Computed properties of Zr6Mn2FeRh3 (Cmmm)

Zr6Mn2FeRh3 was derived from Zr2MnRh (P4/mmm) by replacing 33.3% of the Mn by Fe in an ordered pattern.

Method
The geometry is from r2SCAN (our DFT code, 500 eV cutoff) under symmetry constraints. Values from the hybrid HSE06 (our DFT code), PBEsol (our DFT code) and the machine-learned potential MACE-MPA-0 follow a separate relaxation.

Computing times, on virtual CPUs of a shared Intel Xeon server
Method | k-points | One run
r2SCAN (our DFT code) | 7×5×7 | 3.2 min on 1 CPU
PBEsol (our DFT code) | 7×5×7 | 80 s on 1 CPU
r2SCAN (our DFT code, second run) | 7×5×7 | 2.4 min on 1 CPU
OFR2 (VASP) | 7×5×7 | not given
HSE06 (our DFT code) | 7×5×7 | 98 s on 12 CPUs
MACE-MPA-0 | n/a | under 1 s on 1 CPU
PBEsol+DMFT (w2dynamics) | 8×6×8 | not given
One run is the wall time to compute the 12-atom cell from scratch, at fixed geometry with those k-points, plus any analysis of its bands, orbitals and charges, which differs between methods. DMFT's k-points and times are for primitive cells, which can have fewer atoms, and one run covers its bands and all the iterations of its loop.

The properties listed below are for a state with no moment on Fe or Mn. The formation energy's elemental references include antiferromagnetic fcc Mn. HSE06 tends to make a metal's bands too wide and its moments too large, so a GGA is often nearer to measurement. The density of states is a broadened average over interpolated bands, and can be 20% or more from the value at the Fermi level itself.

Structure
Orthorhombic, Cmmm (No. 65), with a = 4.566 Å, b = 13.690 Å, c = 6.432 Å
Fe 2b (0, 1/2, 0)
Mn 4i (0, 0.1660, 0)
Zr 4k (0, 0, 0.241), 8n (0, 0.3329, 0.241)
Rh 2c (0, 1/2, 1/2), 4j (0, 0.1661, 1/2)

Properties
Property | r2SCAN | HSE06 | PBEsol | MACE-MPA-0
Formation energy (eV/atom) | −0.437 | −0.315 | −0.497 | −0.493
Volume per atom (Å³) | 16.75 | 16.68 | 16.28 | 16.94
Bulk modulus (GPa) | n/a | n/a | n/a | 138
Density of states within 0.4 eV of E_F (states/eV per atom) | 0.53 | 0.34 | 0.67 | n/a

It has no band gap in r2SCAN. It has none in HSE06 either. Dynamical mean-field theory (PBEsol+DMFT in w2dynamics; U = 6.6 eV and J = 0.82 eV on Fe d; U = 6 eV and J = 0.76 eV on Mn d; U = 4.5 eV and J = 0.67 eV on Rh d) describes the paramagnet at 600 K. Such results depend on U and J. The paramagnet is a Fermi liquid. It has a mass enhancement of 1.3 and no large unscreened d moment.

Stability
At 0 K, r2SCAN finds no imaginary vibration at the zone centre. Its r2SCAN energy of mixing from Zr2MnRh and Zr2FeRh in the P4/mmm structure is +21 meV/atom.